Relaxed structures: MgPd5Al4

Films of MgPd5Al4 with (110) faces were cut to different thicknesses. Each has the bulk's composition, and bare surfaces. The in-plane lattice was held at the bulk's, and all atoms relaxed.

MgPd5Al4 (P4/mmm), relaxed in r2SCAN+D3(BJ):
{"group": "P4/mmm", "cell": {"a": 3.03, "c": 15.541}, "sites": [["Al", "2g", 0, 0, 0.2051], ["Al", "2g", 0, 0, 0.4019], ["Mg", "1a", 0, 0, 0], ["Pd", "1d", 0.5, 0.5, 0.5], ["Pd", "2h", 0.5, 0.5, 0.1129], ["Pd", "2h", 0.5, 0.5, 0.3052]]}

The (110) surface of MgPd5Al4 (P4/mmm), 4.3 Å film, relaxed in r2SCAN:
20
Lattice="15.6513 0 0 0 4.311 0 0 0 15.1474" pbc="T T F"
Al 6.364 2.156 6.446
Al 9.287 2.156 6.446
Pd 4.932 0 6.543
Pd 7.826 0 6.54
Pd 10.72 0 6.543
Mg 0 2.156 6.523
Al 3.398 2.156 6.472
Al 12.254 2.156 6.472
Pd 1.982 0 6.64
Pd 13.67 0 6.64
Pd 1.982 2.156 8.508
Pd 13.67 2.156 8.508
Mg 0 0 8.625
Pd 4.932 2.156 8.604
Pd 7.826 2.156 8.607
Pd 10.72 2.156 8.604
Al 3.398 0 8.676
Al 6.364 0 8.701
Al 9.287 0 8.701
Al 12.254 0 8.676

The (110) surface of MgPd5Al4 (P4/mmm), 4.3 Å film, relaxed in PBEsol:
20
Lattice="15.631 0 0 0 4.2947 0 0 0 15.1474" pbc="T T F"
Al 3.403 2.147 6.449
Al 6.358 2.147 6.427
Al 9.273 2.147 6.427
Al 12.228 2.147 6.449
Mg 0 2.147 6.519
Pd 4.933 0 6.552
Pd 7.815 0 6.554
Pd 10.698 0 6.552
Pd 1.997 0 6.655
Pd 13.634 0 6.655
Pd 1.997 2.147 8.492
Pd 13.634 2.147 8.492
Mg 0 0 8.628
Pd 4.933 2.147 8.595
Pd 7.815 2.147 8.593
Pd 10.698 2.147 8.595
Al 3.403 0 8.698
Al 6.358 0 8.72
Al 9.273 0 8.72
Al 12.228 0 8.698

The (110) surface of MgPd5Al4 (P4/mmm), 4.3 Å film, relaxed in r2SCAN+D3(BJ):
20
Lattice="15.5337 0 0 0 4.2868 0 0 0 15.1474" pbc="T T F"
Al 6.307 2.143 6.441
Al 9.227 2.143 6.441
Pd 4.876 0 6.54
Pd 7.767 0 6.541
Pd 10.657 0 6.54
Mg 0 2.143 6.501
Al 3.351 2.143 6.463
Al 12.183 2.143 6.463
Pd 1.938 0 6.632
Pd 13.595 0 6.632
Pd 1.938 2.143 8.515
Pd 13.595 2.143 8.515
Mg 0 0 8.646
Pd 4.876 2.143 8.608
Pd 7.767 2.143 8.606
Pd 10.657 2.143 8.608
Al 3.351 0 8.685
Al 6.307 0 8.706
Al 9.227 0 8.706
Al 12.183 0 8.685

The (110) surface of MgPd5Al4 (P4/mmm), 6.4 Å film, relaxed in r2SCAN:
30
Lattice="15.6513 0 0 0 4.311 0 0 0 17.2947" pbc="T T F"
Mg 0 2.156 6.4
Al 6.3 2.156 6.419
Al 9.351 2.156 6.419
Al 3.276 2.156 6.467
Al 12.375 2.156 6.467
Pd 1.881 0 6.644
Pd 4.845 0 6.597
Pd 7.826 0 6.591
Pd 10.806 0 6.597
Pd 13.77 0 6.644
Mg 0 0 8.647
Al 3.304 0 8.647
Al 6.318 0 8.647
Al 9.334 0 8.647
Al 12.348 0 8.647
Pd 1.804 2.156 8.647
Pd 4.847 2.156 8.647
Pd 7.826 2.156 8.647
Pd 10.805 2.156 8.647
Pd 13.847 2.156 8.647
Pd 1.881 0 10.651
Pd 4.845 0 10.698
Pd 7.826 0 10.704
Pd 10.806 0 10.698
Pd 13.77 0 10.651
Al 3.276 2.156 10.828
Al 12.375 2.156 10.828
Mg 0 2.156 10.894
Al 6.3 2.156 10.875
Al 9.351 2.156 10.875

The (110) surface of MgPd5Al4 (P4/mmm), 6.4 Å film, relaxed in PBEsol:
30
Lattice="15.631 0 0 0 4.2947 0 0 0 17.2947" pbc="T T F"
Mg 0 2.147 6.408
Al 6.295 2.147 6.411
Al 9.336 2.147 6.411
Al 3.277 2.147 6.461
Al 12.354 2.147 6.461
Pd 4.845 0 6.602
Pd 7.815 0 6.596
Pd 10.786 0 6.602
Pd 1.887 0 6.656
Pd 13.744 0 6.656
Mg 0 0 8.647
Al 3.311 0 8.647
Al 6.313 0 8.647
Al 9.318 0 8.647
Al 12.32 0 8.647
Pd 1.818 2.147 8.647
Pd 4.848 2.147 8.647
Pd 7.815 2.147 8.647
Pd 10.783 2.147 8.647
Pd 13.813 2.147 8.647
Pd 1.887 0 10.639
Pd 13.744 0 10.639
Pd 4.845 0 10.693
Pd 7.815 0 10.699
Pd 10.786 0 10.693
Al 3.277 2.147 10.833
Al 12.354 2.147 10.833
Mg 0 2.147 10.887
Al 6.295 2.147 10.883
Al 9.336 2.147 10.883

The (110) surface of MgPd5Al4 (P4/mmm), 6.4 Å film, relaxed in r2SCAN+D3(BJ):
30
Lattice="15.5337 0 0 0 4.2868 0 0 0 17.2947" pbc="T T F"
Mg 0 2.143 6.379
Al 6.246 2.143 6.413
Al 9.288 2.143 6.413
Al 3.241 2.143 6.455
Al 12.292 2.143 6.455
Pd 1.846 0 6.635
Pd 4.799 0 6.597
Pd 7.767 0 6.592
Pd 10.735 0 6.597
Pd 13.688 0 6.635
Mg 0 0 8.647
Al 3.26 0 8.647
Al 6.263 0 8.647
Al 9.271 0 8.647
Al 12.274 0 8.647
Pd 1.771 2.143 8.647
Pd 4.797 2.143 8.647
Pd 7.767 2.143 8.647
Pd 10.737 2.143 8.647
Pd 13.762 2.143 8.647
Pd 1.846 0 10.659
Pd 4.799 0 10.698
Pd 7.767 0 10.703
Pd 10.735 0 10.698
Pd 13.688 0 10.659
Al 3.241 2.143 10.84
Al 12.292 2.143 10.84
Mg 0 2.143 10.916
Al 6.246 2.143 10.882
Al 9.288 2.143 10.882

The (110) surface of MgPd5Al4 (P4/mmm), 8.6 Å film, relaxed in r2SCAN+D3(BJ):
40
Lattice="15.5337 0 0 0 4.2868 0 0 0 19.4421" pbc="T T F"
Mg 0 2.143 6.37
Al 6.26 2.143 6.441
Al 9.274 2.143 6.441
Al 3.224 2.143 6.484
Al 12.309 2.143 6.484
Pd 1.862 0 6.6
Pd 4.797 0 6.606
Pd 7.767 0 6.564
Pd 10.737 0 6.606
Pd 13.672 0 6.6
Mg 0 0 8.577
Al 3.195 0 8.645
Al 6.267 0 8.608
Al 9.267 0 8.608
Al 12.339 0 8.645
Pd 1.72 2.143 8.685
Pd 4.755 2.143 8.713
Pd 7.767 2.143 8.704
Pd 10.779 2.143 8.713
Pd 13.813 2.143 8.685
Pd 4.755 0 10.729
Pd 7.767 0 10.738
Pd 10.779 0 10.729
Pd 1.72 0 10.757
Pd 13.813 0 10.757
Al 3.195 2.143 10.797
Al 6.267 2.143 10.834
Al 9.267 2.143 10.834
Al 12.339 2.143 10.797
Mg 0 2.143 10.865
Pd 1.862 2.143 12.842
Pd 4.797 2.143 12.836
Pd 10.737 2.143 12.836
Pd 13.672 2.143 12.842
Pd 7.767 2.143 12.878
Al 3.224 0 12.958
Al 6.26 0 13.001
Al 9.274 0 13.001
Al 12.309 0 12.958
Mg 0 0 13.072
